Relaxed structures: PbSiC2

Films of PbSiC2 with (11-20) faces were cut to different thicknesses. Each has the bulk's composition, and bare surfaces. Indices refer to the conventional cell of the ordered crystal (R3m). The in-plane lattice was held at the bulk's, and all atoms relaxed.

The (11-20) surface of PbSiC2 (R3m), 10.2 Å film, relaxed in PBEsol (GPAW):
24
Lattice="5.9487 -0.0023 0 -1.9274 5.5425 0 0 0 21.4697" pbc="T T F"
Pb 2.974 0.22 5.776
C 0.625 3.65 6.595
C 4.959 0.895 6.975
Si -0.8 2.677 7.115
C 1.85 0.425 7.952
Pb 2.038 2.676 8.047
Si 0.025 0.006 8.252
C 4.115 3.576 8.372
Pb 1.107 5.462 9.769
C 5.197 0.735 9.927
C 0.888 3.258 9.896
Si -0.903 2.735 9.968
C 4.233 3.507 11.543
Si -1.866 5.506 11.502
C 1.851 0.487 11.574
Pb 2.071 2.691 11.701
C 5.079 0.804 13.097
Si -0.939 2.778 13.218
Pb 1.075 5.447 13.423
C 0.886 3.196 13.518
Si -1.764 5.449 14.355
C 3.996 3.666 14.495
C 1.589 0.879 14.874
Pb 2.011 2.992 15.694
